Computed properties of Pr2TaSbTe2 (P-4m2)

This crystal was built from PrSbTe (P4/nmm) by making a 1 + 1 superlattice of Sb and Ta (100) planes (on the ordered crystal's own axes).

How was it computed?
VASP relaxed the cell in PBEsol, with PBE PAW potentials (Sb, Te, Pr, Ta_pv), a 500 eV cutoff, Gaussian smearing of 0.1 eV. A copy was also relaxed with the machine-learned potential PET-OMat-S.

Computing times, on virtual CPUs of a shared server
Method | k-points | One run
PBEsol (VASP) | 9×9×4 | 5.5 min on 12 CPUs
PET-OMat-S | n/a | under 1 s on 1 CPU
One run is the wall time to compute the 6-atom cell from scratch, at fixed geometry with those k-points, plus any analysis of its bands, orbitals and charges, which differs between methods.

A machine-learned potential finds that this structure, once disturbed, distorts and gains at least 24 meV per atom. PBEsol: Without U the 4f levels lie too near the Fermi level. The spins were started parallel, and another order may lie lower.

Where are the atoms?
The crystal is tetragonal, P-4m2 (No. 115), with a = 4.178 Å, c = 9.149 Å. Its sites are Ta 1a (0, 0, 0); Sb 1b (1/2, 1/2, 0); Te 2g (1/2, 0, 0.367); Pr 2g (0, 1/2, 0.271).

What does the calculation predict?
Property | Method and value
Formation energy (eV/atom) | PBEsol gives −0.639, PET-OMat-S gives −0.638
Spin moment per atom (μB) | PBEsol gives 0.91
Volume per atom (Å³) | PBEsol gives 26.61, PET-OMat-S gives 29.65
Bulk modulus (GPa) | PET-OMat-S gives 58

It has no band gap in PBEsol.

What is known of its stability?
At 0 K, PET-OMat-S finds it unstable, with imaginary vibration in a supercell of 24 atoms (down to 62i cm⁻¹).